Relaxed structures: Cs2Li3Br5

In Cs2Li3Br5, a fraction x of the Li atoms was replaced by Na. Every composition used one cell of 10 atoms with 3 of these sites, and the atoms and the lattice relaxed.

Cs2Li3Br5 (C2/m), relaxed in HSE06 (VASP):
{"group": "C2/m", "cell": {"a": 15.781, "b": 4.392, "c": 10.148, "beta": 114.9}, "sites": [["Br", "2d", 0, 0.5, 0.5], ["Br", "4i", 0.0975, 0.5, 0.9365], ["Br", "4i", 0.1293, 0, 0.2934], ["Cs", "4i", 0.1876, 0, 0.7278], ["Li", "2a", 0, 0, 0], ["Li", "4i", 0.0473, 0.5, 0.292]]}

Cs2Li3Br5 (C2/m), relaxed in PBEsol (VASP):
{"group": "C2/m", "cell": {"a": 15.49, "b": 4.328, "c": 9.924, "beta": 114.86}, "sites": [["Br", "2d", 0, 0.5, 0.5], ["Br", "4i", 0.0989, 0.5, 0.9398], ["Br", "4i", 0.1332, 0, 0.2973], ["Cs", "4i", 0.186, 0, 0.7265], ["Li", "2a", 0, 0, 0], ["Li", "4i", 0.049, 0.5, 0.2911]]}

Cs2Li3Br5 (C2/m), relaxed in r2SCAN (VASP):
{"group": "C2/m", "cell": {"a": 15.78, "b": 4.349, "c": 10.096, "beta": 115.13}, "sites": [["Br", "2d", 0, 0.5, 0.5], ["Br", "4i", 0.0977, 0.5, 0.9377], ["Br", "4i", 0.131, 0, 0.2985], ["Cs", "4i", 0.1882, 0, 0.7268], ["Li", "2a", 0, 0, 0], ["Li", "4i", 0.0475, 0.5, 0.294]]}

Cs2NaLi2Br5 (C2/m), relaxed in r2SCAN (VASP):
{"group": "C2/m", "cell": {"a": 15.776, "b": 4.427, "c": 10.356, "beta": 115.96}, "sites": [["Br", "2d", 0, 0.5, 0.5], ["Br", "4i", 0.1004, 0.5, 0.9285], ["Br", "4i", 0.1351, 0, 0.313], ["Cs", "4i", 0.1891, 0, 0.7252], ["Li", "4i", 0.0494, 0.5, 0.3019], ["Na", "2a", 0, 0, 0]]}

Cs2Na2LiBr5 (C2/m), unstable to distortion according to a learned potential, relaxed in PBEsol (VASP):
{"group": "C2/m", "cell": {"a": 15.957, "b": 4.474, "c": 11.182, "beta": 125.15}, "sites": [["Br", "2d", 0, 0.5, 0.5], ["Br", "4i", 0.072, 0.5, 0.9175], ["Br", "4i", 0.1885, 0, 0.3044], ["Cs", "4i", 0.1729, 0, 0.7755], ["Li", "2a", 0, 0, 0], ["Na", "4i", 0.1172, 0.5, 0.3776]]}

Cs2Na2LiBr5 (C2/m), unstable to distortion according to a learned potential, relaxed in r2SCAN (VASP):
{"group": "C2/m", "cell": {"a": 16.124, "b": 4.518, "c": 11.296, "beta": 124.99}, "sites": [["Br", "2d", 0, 0.5, 0.5], ["Br", "4i", 0.0705, 0.5, 0.9151], ["Br", "4i", 0.1876, 0, 0.3085], ["Cs", "4i", 0.1744, 0, 0.7757], ["Li", "2a", 0, 0, 0], ["Na", "4i", 0.1174, 0.5, 0.379]]}
